Relaxed structures: Ni3Si

In Ni3Si, every Si atom was replaced by Ge or Pb. Each began in the structure of Ni3Si, and the atoms and the lattice relaxed within its symmetry.

Ni3Pb (Pm-3m), relaxed in PBEsol (VASP):
{"group": "Pm-3m", "cell": {"a": 3.75}, "sites": [["Ni", "3c", 0, 0.5, 0.5], ["Pb", "1a", 0, 0, 0]]}

Ni3Pb (Pm-3m), relaxed in LDA (Quantum ESPRESSO):
{"group": "Pm-3m", "cell": {"a": 3.706}, "sites": [["Ni", "3c", 0, 0.5, 0.5], ["Pb", "1a", 0, 0, 0]]}

Ni3Ge (Pm-3m), held on the lattice of Ni3Si, spin-polarized, relaxed in LDA (Quantum ESPRESSO):
{"group": "Pm-3m", "cell": {"a": 3.428}, "sites": [["Ge", "1a", 0, 0, 0], ["Ni", "3c", 0, 0.5, 0.5]]}
